Computed properties of MgPb5Se2Te4 (P3m1)

This crystal was derived from MgCd5Se2Te4 (P3m1; itself made from CdTe by substitution) by replacing Cd by Pb.

Method
PBEsol: plane-wave DFT (GPAW), gave the structure
HSE06: hybrid DFT (VASP), relaxed for itself
PET-OMat-S: machine-learned potential, relaxed for itself

Computing times, on virtual CPUs of a shared Intel Xeon server
Method | k-points | One run
PBEsol (GPAW) | 7×7×1 | 3.9 min on 2 CPUs
r2SCAN (VASP) | 7×7×1 | not given
HSEsol (VASP) | 4×4×1 | not given
HSE06 (VASP) | 4×4×1 | not given
PET-OMat-S | n/a | under 1 s on 1 CPU
One run is the wall time to compute the 12-atom cell from scratch, at fixed geometry with those k-points, plus any analysis of its bands, orbitals and charges, which differs between methods. Semilocal runs correct the energies, forces and stresses of HSE06 (VASP) for a coarse k-mesh, and a single run's time leaves them out.

The cell's proportions changed by 39% as it relaxed. A machine-learned potential finds that this structure, once disturbed, distorts and gains at least 73 meV per atom. Spin-orbit coupling is left out of the properties listed below, though the crystal holds Pb and Te. The HSE06 k-mesh is coarse, which can put its gap about 0.1 eV off.

Structure
Trigonal, P3m1 (No. 156), with a = 5.283 Å, c = 18.618 Å
Mg 1b (1/3, 2/3, 0.4795)
Se 1a (0, 0, 0.8124), 1b (1/3, 2/3, 0.9768)
Pb 1a (0, 0, 0.9732), 1b (1/3, 2/3, 0.1406), 1a (0, 0, 0.3164), 1a (0, 0, 0.6495), 1b (1/3, 2/3, 0.8152)
Te 1a (0, 0, 0.1449), 1b (1/3, 2/3, 0.3211), 1a (0, 0, 0.4822), 1b (1/3, 2/3, 0.6381)

Mg has 5 Te at 2.95 to 3.05 Å.

Stability
At 0 K, PBEsol finds almost no stiffness against one strain.

Properties
Property | PBEsol | HSE06 | PET-OMat-S
Band gap (eV) | 0.73 | 1.16 | n/a
Formation energy (eV/atom) | −0.361 | −0.476 | −0.433
Volume per atom (Å³) | 37.49 | 38.89 | 39.76
Highest TO phonon at Γ (cm⁻¹) | 204 | n/a | 180

In PBEsol the gap is indirect; the valence edge is mainly Te p and Pb s; the conduction edge is mainly Pb p and Mg s.